Relaxed structures: TiO2

Films of TiO2 with (010) faces were cut to different thicknesses. Each has the bulk's composition, and bare surfaces. The in-plane lattice was held at the bulk's, and all atoms relaxed.

TiO2 (Pbca), relaxed in PBEsol (Quantum ESPRESSO):
{"group": "Pbca", "cell": {"a": 5.115, "b": 9.159, "c": 5.433}, "sites": [["O", "8c", 0.0351, 0.73, 0.8906], ["O", "8c", 0.1841, 0.5104, 0.6486], ["Ti", "8c", 0.1384, 0.1289, 0.9045]]}

The (010) surface of TiO2 (Pbca), 4.6 Å film, relaxed in PBEsol (Quantum ESPRESSO):
12
Lattice="5.433 0 0 0 5.1151 0 0 0 17.2205" pbc="T T F"
O 1.812 0.123 6.653
O 0.905 2.681 6.653
Ti 1.939 1.607 7.672
Ti 0.777 4.164 7.672
O 3.707 1.849 8.238
O 4.442 4.406 8.238
O 0.991 0.709 8.982
O 1.726 3.266 8.982
Ti 4.656 0.951 9.549
Ti 3.494 3.508 9.549
O 4.528 2.434 10.567
O 3.621 4.992 10.567

The (010) surface of TiO2 (Pbca), 9.2 Å film, relaxed in PBEsol (Quantum ESPRESSO):
24
Lattice="5.433 0 0 0 5.1151 0 0 0 21.8073" pbc="T T F"
O 1.899 0.26 6.511
O 0.818 2.817 6.511
Ti 1.939 1.736 7.523
Ti 0.777 4.294 7.523
O 0.793 0.972 8.649
O 3.55 1.645 8.639
O 1.923 3.529 8.649
O 4.599 4.203 8.639
Ti 4.749 0.701 9.79
Ti 3.4 3.258 9.79
O 4.841 2.358 10.722
O 3.309 4.916 10.722
O 2.124 2.358 11.085
O 0.592 4.916 11.085
Ti 2.033 0.701 12.018
Ti 0.684 3.258 12.018
O 3.51 0.972 13.159
O 0.834 1.645 13.168
O 4.64 3.529 13.159
O 1.883 4.203 13.168
Ti 4.656 1.736 14.284
Ti 3.494 4.294 14.284
O 4.615 0.26 15.296
O 3.534 2.817 15.296

The (010) surface of TiO2 (Pbca), 13.8 Å film, relaxed in PBEsol (Quantum ESPRESSO):
36
Lattice="5.433 0 0 0 5.1151 0 0 0 26.3941" pbc="T T F"
O 1.893 0.276 6.515
O 0.823 2.834 6.515
Ti 1.952 1.751 7.526
Ti 0.764 4.308 7.526
O 0.799 0.997 8.654
O 3.548 1.667 8.656
O 1.917 3.554 8.654
O 4.601 4.224 8.656
Ti 4.792 0.675 9.809
Ti 3.358 3.233 9.809
O 4.839 2.372 10.736
O 3.31 4.929 10.736
O 2.135 2.375 11.101
O 0.582 4.932 11.101
Ti 2.143 0.722 12.026
Ti 0.574 3.279 12.026
O 0.801 1.61 13.111
O 1.915 4.167 13.111
O 3.518 0.948 13.283
O 4.632 3.505 13.283
Ti 4.859 1.836 14.368
Ti 3.29 4.393 14.368
O 4.851 0.183 15.293
O 3.298 2.74 15.293
O 2.123 0.186 15.658
O 0.594 2.743 15.658
Ti 2.075 1.882 16.585
Ti 0.641 4.44 16.585
O 0.832 0.891 17.738
O 3.516 1.561 17.74
O 1.884 3.448 17.738
O 4.634 4.119 17.74
Ti 4.669 0.807 18.868
Ti 3.481 3.364 18.868
O 4.61 2.281 19.879
O 3.54 4.839 19.879
